Relaxed structures: Ga3Al3N5As

One point defect at a time was put into Ga3Al3N5As: Al vacancy (site 3 of 3); Ga vacancy (site 2 of 3); F interstitial. The perfect cell has 48 atoms. Its lattice was held, and the atoms relaxed.

Ga3Al3N5As (P3m1), relaxed in r2SCAN:
{"group": "P3m1", "cell": {"a": 3.254, "c": 16.328}, "sites": [["Al", "1a", 0, 0, 0.1643], ["Al", "1c", "2/3", "1/3", 0.3134], ["Al", "1c", "2/3", "1/3", 0.7007], ["As", "1a", 0, 0, 0.6183], ["Ga", "1a", 0, 0, 0.4673], ["Ga", "1a", 0, 0, 0.8539], ["Ga", "1c", "2/3", "1/3", 0.011], ["N", "1a", 0, 0, 0.2803], ["N", "1a", 0, 0, 0.9738], ["N", "1c", "2/3", "1/3", 0.1315], ["N", "1c", "2/3", "1/3", 0.4299], ["N", "1c", "2/3", "1/3", 0.8156]]}

Ga3Al3N5As (P3m1), relaxed in PBEsol:
{"group": "P3m1", "cell": {"a": 3.23, "c": 16.509}, "sites": [["Al", "1a", 0, 0, 0.836], ["Al", "1c", "2/3", "1/3", 0.2967], ["Al", "1c", "2/3", "1/3", 0.6876], ["As", "1a", 0, 0, 0.3835], ["Ga", "1a", 0, 0, 0.1444], ["Ga", "1a", 0, 0, 0.5342], ["Ga", "1c", "2/3", "1/3", 0.9881], ["N", "1a", 0, 0, 0.0255], ["N", "1a", 0, 0, 0.7208], ["N", "1c", "2/3", "1/3", 0.1824], ["N", "1c", "2/3", "1/3", 0.5718], ["N", "1c", "2/3", "1/3", 0.8689]]}

Ga3Al3N5As (P3m1), relaxed in r2SCAN+SOC:
{"group": "P3m1", "cell": {"a": 3.254, "c": 16.327}, "sites": [["Al", "1a", 0, 0, 0.8357], ["Al", "1c", "2/3", "1/3", 0.2993], ["Al", "1c", "2/3", "1/3", 0.6866], ["As", "1a", 0, 0, 0.3817], ["Ga", "1a", 0, 0, 0.1461], ["Ga", "1a", 0, 0, 0.5327], ["Ga", "1c", "2/3", "1/3", 0.989], ["N", "1a", 0, 0, 0.0262], ["N", "1a", 0, 0, 0.7197], ["N", "1c", "2/3", "1/3", 0.1844], ["N", "1c", "2/3", "1/3", 0.5701], ["N", "1c", "2/3", "1/3", 0.8685]]}

A neutral Al vacancy (site 3 of 3) in Ga3Al3N5As (P3m1), 48-atom cell, relaxed in r2SCAN:
{"group": "P3m1", "cell": {"a": 6.507, "c": 16.328}, "sites": [["Al", "1a", 0, 0, 0.3116], ["Al", "1c", "2/3", "1/3", 0.164], ["Al", "3d", 0.0378, 0.5189, 0.7014], ["Al", "3d", 0.1666, 0.3332, 0.1634], ["Al", "3d", 0.5003, 0.0006, 0.3127], ["As", "1c", "2/3", "1/3", 0.6252], ["As", "3d", 0.1325, 0.2649, 0.616], ["Ga", "1a", 0, 0, 0.0091], ["Ga", "1c", "2/3", "1/3", 0.4695], ["Ga", "1c", "2/3", "1/3", 0.8514], ["Ga", "3d", 0.0002, 0.5001, 0.0107], ["Ga", "3d", 0.162, 0.324, 0.8539], ["Ga", "3d", "1/6", "1/3", 0.466], ["N", "1a", 0, 0, 0.1315], ["N", "1a", 0, 0, 0.4276], ["N", "1a", 0, 0, 0.8235], ["N", "1c", "2/3", "1/3", 0.2806], ["N", "1c", "2/3", "1/3", 0.9726], ["N", "3d", 0.0014, 0.5007, 0.8148], ["N", "3d", 0.1671, 0.3341, 0.2803], ["N", "3d", 0.168, 0.336, 0.9751], ["N", "3d", 0.5004, 0.0009, 0.1319], ["N", "3d", 0.5008, 0.0015, 0.4303]]}

A neutral Al vacancy (site 3 of 3) in Ga3Al3N5As (P3m1), 48-atom cell, relaxed in PBEsol:
{"group": "P3m1", "cell": {"a": 6.461, "c": 16.509}, "sites": [["Al", "1a", 0, 0, 0.3112], ["Al", "1c", "2/3", "1/3", 0.1639], ["Al", "3d", 0.0417, 0.5209, 0.7036], ["Al", "3d", 0.1667, 0.3334, 0.1635], ["Al", "3d", 0.5005, 0.001, 0.3125], ["As", "1c", "2/3", "1/3", 0.6262], ["As", "3d", 0.1323, 0.2646, 0.6136], ["Ga", "1a", 0, 0, 0.0101], ["Ga", "1c", "2/3", "1/3", 0.4697], ["Ga", "1c", "2/3", "1/3", 0.8529], ["Ga", "3d", 0.0001, 0.5, 0.0114], ["Ga", "3d", 0.1621, 0.3242, 0.8551], ["Ga", "3d", 0.1666, 0.3332, 0.4651], ["N", "1a", 0, 0, 0.1312], ["N", "1a", 0, 0, 0.4263], ["N", "1a", 0, 0, 0.8224], ["N", "1c", "2/3", "1/3", 0.2796], ["N", "1c", "2/3", "1/3", 0.9731], ["N", "3d", 0.0007, 0.5004, 0.8162], ["N", "3d", 0.1671, 0.3343, 0.2795], ["N", "3d", 0.1678, 0.3355, 0.9752], ["N", "3d", 0.5003, 0.0007, 0.1314], ["N", "3d", 0.5011, 0.0022, 0.4293]]}

A neutral Al vacancy (site 3 of 3) in Ga3Al3N5As (P3m1), 48-atom cell, relaxed in r2SCAN+SOC:
{"group": "P3m1", "cell": {"a": 6.507, "c": 16.327}, "sites": [["Al", "1a", 0, 0, 0.3119], ["Al", "1c", "2/3", "1/3", 0.1641], ["Al", "3d", 0.0362, 0.5181, 0.7011], ["Al", "3d", 0.1666, 0.3332, 0.1634], ["Al", "3d", 0.5003, 0.0005, 0.3129], ["As", "1c", "2/3", "1/3", 0.6248], ["As", "3d", 0.1331, 0.2662, 0.6164], ["Ga", "1a", 0, 0, 0.0089], ["Ga", "1c", "2/3", "1/3", 0.4694], ["Ga", "1c", "2/3", "1/3", 0.8513], ["Ga", "3d", 0.0003, 0.5001, 0.0107], ["Ga", "3d", 0.1621, 0.3241, 0.8537], ["Ga", "3d", 0.1667, 0.3335, 0.4664], ["N", "1a", 0, 0, 0.1314], ["N", "1a", 0, 0, 0.4279], ["N", "1a", 0, 0, 0.8235], ["N", "1c", "2/3", "1/3", 0.2806], ["N", "1c", "2/3", "1/3", 0.9725], ["N", "3d", 0.0014, 0.5007, 0.8146], ["N", "3d", 0.167, 0.3341, 0.2803], ["N", "3d", 0.168, 0.336, 0.975], ["N", "3d", 0.5004, 0.0008, 0.1319], ["N", "3d", 0.5007, 0.0014, 0.4303]]}

A neutral Ga vacancy (site 2 of 3) in Ga3Al3N5As (P3m1), 48-atom cell, relaxed in r2SCAN:
{"group": "P3m1", "cell": {"a": 6.507, "c": 16.328}, "sites": [["Al", "1a", 0, 0, 0.145], ["Al", "1b", "1/3", "2/3", 0.3094], ["Al", "1b", "1/3", "2/3", 0.7048], ["Al", "3d", 0.3284, 0.1642, 0.7089], ["Al", "3d", 0.3291, 0.1645, 0.3051], ["Al", "3d", 0.5011, 0.0023, 0.1645], ["As", "1a", 0, 0, 0.6149], ["As", "3d", 0.502, 0.004, 0.6152], ["Ga", "1a", 0, 0, 0.4569], ["Ga", "1b", "1/3", "2/3", 0.0119], ["Ga", "3d", 0.335, 0.1675, 0.012], ["Ga", "3d", 0.5003, 0.0006, 0.4583], ["Ga", "3d", 0.5035, 0.007, 0.8556], ["N", "1a", 0, 0, 0.0147], ["N", "1a", 0, 0, 0.2777], ["N", "1b", "1/3", "2/3", 0.1336], ["N", "1b", "1/3", "2/3", 0.4286], ["N", "1b", "1/3", "2/3", 0.816], ["N", "3d", 0.0007, 0.5003, 0.9755], ["N", "3d", 0.0025, 0.5012, 0.2822], ["N", "3d", 0.3332, 0.1666, 0.4269], ["N", "3d", 0.3455, 0.1728, 0.1369], ["N", "3d", 0.3516, 0.1758, 0.8159]]}

A neutral Ga vacancy (site 2 of 3) in Ga3Al3N5As (P3m1), 48-atom cell, relaxed in PBEsol:
{"group": "P3m1", "cell": {"a": 6.461, "c": 16.509}, "sites": [["Al", "1a", 0, 0, 0.1442], ["Al", "1b", "1/3", "2/3", 0.3101], ["Al", "1b", "1/3", "2/3", 0.7053], ["Al", "3d", 0.3274, 0.1637, 0.7098], ["Al", "3d", 0.3291, 0.1646, 0.3056], ["Al", "3d", 0.5009, 0.0018, 0.1646], ["As", "1a", 0, 0, 0.6138], ["As", "3d", 0.5027, 0.0055, 0.6147], ["Ga", "1a", 0, 0, 0.4575], ["Ga", "1b", "1/3", "2/3", 0.012], ["Ga", "3d", 0.3362, 0.1681, 0.0122], ["Ga", "3d", 0.5003, 0.0007, 0.4594], ["Ga", "3d", 0.5033, 0.0065, 0.8556], ["N", "1a", 0, 0, 0.0149], ["N", "1a", 0, 0, 0.2774], ["N", "1b", "1/3", "2/3", 0.1328], ["N", "1b", "1/3", "2/3", 0.4286], ["N", "1b", "1/3", "2/3", 0.816], ["N", "3d", 0.0007, 0.5003, 0.9746], ["N", "3d", 0.0025, 0.5012, 0.2817], ["N", "3d", 0.3335, 0.1668, 0.4267], ["N", "3d", 0.3456, 0.1728, 0.1361], ["N", "3d", 0.3479, 0.1739, 0.8163]]}

A neutral Ga vacancy (site 2 of 3) in Ga3Al3N5As (P3m1), 48-atom cell, relaxed in r2SCAN+SOC:
{"group": "P3m1", "cell": {"a": 6.507, "c": 16.327}, "sites": [["Al", "1a", 0, 0, 0.1451], ["Al", "1b", "1/3", "2/3", 0.3094], ["Al", "1b", "1/3", "2/3", 0.7048], ["Al", "3d", 0.3285, 0.1642, 0.7089], ["Al", "3d", 0.3291, 0.1645, 0.3051], ["Al", "3d", 0.5011, 0.0023, 0.1645], ["As", "1a", 0, 0, 0.6149], ["As", "3d", 0.502, 0.004, 0.6152], ["Ga", "1a", 0, 0, 0.457], ["Ga", "1b", "1/3", "2/3", 0.0119], ["Ga", "3d", 0.335, 0.1675, 0.012], ["Ga", "3d", 0.5003, 0.0006, 0.4583], ["Ga", "3d", 0.5035, 0.007, 0.8556], ["N", "1a", 0, 0, 0.0145], ["N", "1a", 0, 0, 0.2777], ["N", "1b", "1/3", "2/3", 0.1336], ["N", "1b", "1/3", "2/3", 0.4286], ["N", "1b", "1/3", "2/3", 0.8159], ["N", "3d", 0.0007, 0.5003, 0.9754], ["N", "3d", 0.0025, 0.5012, 0.2822], ["N", "3d", 0.3332, 0.1666, 0.4269], ["N", "3d", 0.3455, 0.1727, 0.1368], ["N", "3d", 0.3517, 0.1758, 0.8159]]}

A neutral F interstitial in Ga3Al3N5As (P3m1), 48-atom cell, relaxed in r2SCAN:
{"group": "P3m1", "cell": {"a": 6.507, "c": 16.328}, "sites": [["Al", "1b", "1/3", "2/3", 0.1632], ["Al", "1c", "2/3", "1/3", 0.3106], ["Al", "1c", "2/3", "1/3", 0.6975], ["Al", "3d", 0.1603, 0.3206, 0.7012], ["Al", "3d", 0.1674, 0.3348, 0.3123], ["Al", "3d", 0.3324, 0.1662, 0.1638], ["As", "1b", "1/3", "2/3", 0.6242], ["As", "3d", 0.3369, 0.1684, 0.6105], ["F", "1a", 0, 0, 0.7353], ["Ga", "1b", "1/3", "2/3", 0.4696], ["Ga", "1b", "1/3", "2/3", 0.8572], ["Ga", "1c", "2/3", "1/3", 0.0115], ["Ga", "3d", 0.1666, 0.3332, 0.0113], ["Ga", "3d", 0.3333, 0.1667, 0.8545], ["Ga", "3d", 0.3358, 0.1679, 0.4633], ["N", "1b", "1/3", "2/3", 0.2789], ["N", "1b", "1/3", "2/3", 0.977], ["N", "1c", "2/3", "1/3", 0.1318], ["N", "1c", "2/3", "1/3", 0.4257], ["N", "1c", "2/3", "1/3", 0.8133], ["N", "3d", 0.1663, 0.3326, 0.1315], ["N", "3d", 0.1678, 0.3355, 0.4287], ["N", "3d", 0.172, 0.344, 0.8185], ["N", "3d", 0.3325, 0.1663, 0.2795], ["N", "3d", 0.334, 0.167, 0.9743]]}

A neutral F interstitial in Ga3Al3N5As (P3m1), 48-atom cell, relaxed in PBEsol:
{"group": "P3m1", "cell": {"a": 6.461, "c": 16.509}, "sites": [["Al", "1b", "1/3", "2/3", 0.163], ["Al", "1c", "2/3", "1/3", 0.3097], ["Al", "1c", "2/3", "1/3", 0.702], ["Al", "3d", 0.1635, 0.327, 0.7041], ["Al", "3d", 0.1671, 0.3343, 0.3109], ["Al", "3d", 0.3327, 0.1664, 0.1634], ["As", "1b", "1/3", "2/3", 0.6205], ["As", "3d", 0.3363, 0.1682, 0.6093], ["F", "1a", 0, 0, 0.7345], ["Ga", "1b", "1/3", "2/3", 0.4658], ["Ga", "1b", "1/3", "2/3", 0.8596], ["Ga", "1c", "2/3", "1/3", 0.0121], ["Ga", "3d", 0.1664, 0.3328, 0.0123], ["Ga", "3d", 0.3334, 0.1667, 0.8563], ["Ga", "3d", 0.3357, 0.1679, 0.4619], ["N", "1b", "1/3", "2/3", 0.2778], ["N", "1b", "1/3", "2/3", 0.9778], ["N", "1c", "2/3", "1/3", 0.1312], ["N", "1c", "2/3", "1/3", 0.4242], ["N", "1c", "2/3", "1/3", 0.8167], ["N", "3d", 0.1664, 0.3328, 0.1312], ["N", "3d", 0.1675, 0.335, 0.4266], ["N", "3d", 0.1716, 0.3433, 0.8203], ["N", "3d", 0.3327, 0.1663, 0.2782], ["N", "3d", 0.3335, 0.1668, 0.9751]]}

A neutral F interstitial in Ga3Al3N5As (P3m1), 48-atom cell, relaxed in r2SCAN+SOC:
{"group": "P3m1", "cell": {"a": 6.507, "c": 16.327}, "sites": [["Al", "1b", "1/3", "2/3", 0.1632], ["Al", "1c", "2/3", "1/3", 0.3106], ["Al", "1c", "2/3", "1/3", 0.6975], ["Al", "3d", 0.1603, 0.3206, 0.7012], ["Al", "3d", 0.1674, 0.3348, 0.3123], ["Al", "3d", 0.3324, 0.1662, 0.1638], ["As", "1b", "1/3", "2/3", 0.6242], ["As", "3d", 0.3368, 0.1684, 0.6105], ["F", "1a", 0, 0, 0.7353], ["Ga", "1b", "1/3", "2/3", 0.4696], ["Ga", "1b", "1/3", "2/3", 0.8572], ["Ga", "1c", "2/3", "1/3", 0.0115], ["Ga", "3d", 0.1666, 0.3332, 0.0113], ["Ga", "3d", 0.3333, 0.1667, 0.8545], ["Ga", "3d", 0.3358, 0.1679, 0.4633], ["N", "1b", "1/3", "2/3", 0.2789], ["N", "1b", "1/3", "2/3", 0.977], ["N", "1c", "2/3", "1/3", 0.1318], ["N", "1c", "2/3", "1/3", 0.4257], ["N", "1c", "2/3", "1/3", 0.8133], ["N", "3d", 0.1663, 0.3326, 0.1315], ["N", "3d", 0.1678, 0.3355, 0.4287], ["N", "3d", 0.172, 0.344, 0.8185], ["N", "3d", 0.3325, 0.1663, 0.2795], ["N", "3d", 0.334, 0.167, 0.9743]]}
